Relaxed structures: WPd3Cu2

Biaxial strain was applied to WPd3Cu2 in the (001) plane. Positive strain is tensile. The atoms and the rest of the lattice relaxed, so that the only stress is the imposed one.

WPd3Cu2 (P4/mmm), relaxed in r2SCAN:
{"group": "P4/mmm", "cell": {"a": 2.774, "c": 10.796}, "sites": [["Cu", "2g", 0, 0, 0.3426], ["Pd", "1d", 0.5, 0.5, 0.5], ["Pd", "2h", 0.5, 0.5, 0.1778], ["W", "1a", 0, 0, 0]]}

WPd3Cu2 (P4/mmm), relaxed in PBEsol:
{"group": "P4/mmm", "cell": {"a": 2.76, "c": 10.732}, "sites": [["Cu", "2g", 0, 0, 0.3425], ["Pd", "1d", 0.5, 0.5, 0.5], ["Pd", "2h", 0.5, 0.5, 0.1775], ["W", "1a", 0, 0, 0]]}

WPd3Cu2 (P4/mmm), relaxed in r2SCAN+SOC:
{"group": "P4/mmm", "cell": {"a": 2.777, "c": 10.773}, "sites": [["Cu", "2g", 0, 0, 0.3427], ["Pd", "1d", 0.5, 0.5, 0.5], ["Pd", "2h", 0.5, 0.5, 0.1779], ["W", "1a", 0, 0, 0]]}

WPd3Cu2 (P4/mmm), -2% biaxial strain in the (001) plane, relaxed in r2SCAN:
{"group": "P4/mmm", "cell": {"a": 2.719, "c": 11.111}, "sites": [["Cu", "2g", 0, 0, 0.3415], ["Pd", "1d", 0.5, 0.5, 0.5], ["Pd", "2h", 0.5, 0.5, 0.1766], ["W", "1a", 0, 0, 0]]}

WPd3Cu2 (P4/mmm), -2% biaxial strain in the (001) plane, relaxed in PBEsol:
{"group": "P4/mmm", "cell": {"a": 2.704, "c": 11.039}, "sites": [["Cu", "2g", 0, 0, 0.3414], ["Pd", "1d", 0.5, 0.5, 0.5], ["Pd", "2h", 0.5, 0.5, 0.1763], ["W", "1a", 0, 0, 0]]}

WPd3Cu2 (P4/mmm), -1% biaxial strain in the (001) plane, relaxed in r2SCAN:
{"group": "P4/mmm", "cell": {"a": 2.747, "c": 10.957}, "sites": [["Cu", "2g", 0, 0, 0.342], ["Pd", "1d", 0.5, 0.5, 0.5], ["Pd", "2h", 0.5, 0.5, 0.1772], ["W", "1a", 0, 0, 0]]}

WPd3Cu2 (P4/mmm), -1% biaxial strain in the (001) plane, relaxed in PBEsol:
{"group": "P4/mmm", "cell": {"a": 2.732, "c": 10.887}, "sites": [["Cu", "2g", 0, 0, 0.342], ["Pd", "1d", 0.5, 0.5, 0.5], ["Pd", "2h", 0.5, 0.5, 0.1769], ["W", "1a", 0, 0, 0]]}

WPd3Cu2 (P4/mmm), +1% biaxial strain in the (001) plane, relaxed in r2SCAN:
{"group": "P4/mmm", "cell": {"a": 2.802, "c": 10.624}, "sites": [["Cu", "2g", 0, 0, 0.3432], ["Pd", "1d", 0.5, 0.5, 0.5], ["Pd", "2h", 0.5, 0.5, 0.1783], ["W", "1a", 0, 0, 0]]}

WPd3Cu2 (P4/mmm), +1% biaxial strain in the (001) plane, relaxed in PBEsol:
{"group": "P4/mmm", "cell": {"a": 2.787, "c": 10.568}, "sites": [["Cu", "2g", 0, 0, 0.343], ["Pd", "1d", 0.5, 0.5, 0.5], ["Pd", "2h", 0.5, 0.5, 0.1781], ["W", "1a", 0, 0, 0]]}

WPd3Cu2 (P4/mmm), +2% biaxial strain in the (001) plane, relaxed in r2SCAN:
{"group": "P4/mmm", "cell": {"a": 2.83, "c": 10.453}, "sites": [["Cu", "2g", 0, 0, 0.3437], ["Pd", "1d", 0.5, 0.5, 0.5], ["Pd", "2h", 0.5, 0.5, 0.1788], ["W", "1a", 0, 0, 0]]}

WPd3Cu2 (P4/mmm), +2% biaxial strain in the (001) plane, relaxed in PBEsol:
{"group": "P4/mmm", "cell": {"a": 2.815, "c": 10.397}, "sites": [["Cu", "2g", 0, 0, 0.3435], ["Pd", "1d", 0.5, 0.5, 0.5], ["Pd", "2h", 0.5, 0.5, 0.1787], ["W", "1a", 0, 0, 0]]}

WPd3Cu2 (P4/mmm), +2% biaxial strain in the (001) plane, relaxed in r2SCAN+SOC:
{"group": "P4/mmm", "cell": {"a": 2.833, "c": 10.434}, "sites": [["Cu", "2g", 0, 0, 0.3438], ["Pd", "1d", 0.5, 0.5, 0.5], ["Pd", "2h", 0.5, 0.5, 0.1791], ["W", "1a", 0, 0, 0]]}

WPd3Cu2 (P4/mmm), +2% biaxial strain in the (001) plane, other dimensions held, relaxed in r2SCAN:
{"group": "P4/mmm", "cell": {"a": 2.83, "c": 10.795}, "sites": [["Cu", "2g", 0, 0, 0.3427], ["Pd", "1d", 0.5, 0.5, 0.5], ["Pd", "2h", 0.5, 0.5, 0.1762], ["W", "1a", 0, 0, 0]]}

WPd3Cu2 (P4/mmm), +2% biaxial strain in the (001) plane, other dimensions held, relaxed in PBEsol:
{"group": "P4/mmm", "cell": {"a": 2.815, "c": 10.733}, "sites": [["Cu", "2g", 0, 0, 0.3425], ["Pd", "1d", 0.5, 0.5, 0.5], ["Pd", "2h", 0.5, 0.5, 0.176], ["W", "1a", 0, 0, 0]]}
